Relaxed structures: AuCuAl4

One point defect at a time was put into AuCuAl4: Al-on-Au antisite; Cu-on-Au antisite. The perfect cell has 24 atoms. Its lattice was held, and the atoms relaxed.

A neutral Al-on-Au antisite in AuCuAl4 (I422), 24-atom cell, relaxed in PBEsol (VASP):
{"group": "I422", "cell": {"a": 8.686, "c": 10.097}, "sites": [["Al", "2a", 0, 0, 0], ["Al", "16k", 0.0936, 0.2481, 0.6272], ["Al", "16k", 0.0985, 0.2526, 0.1245], ["Au", "2b", 0, 0, 0.5], ["Au", "4d", 0, 0.5, 0.25], ["Cu", "4c", 0, 0.5, 0], ["Cu", "4e", 0, 0, 0.2399]]}
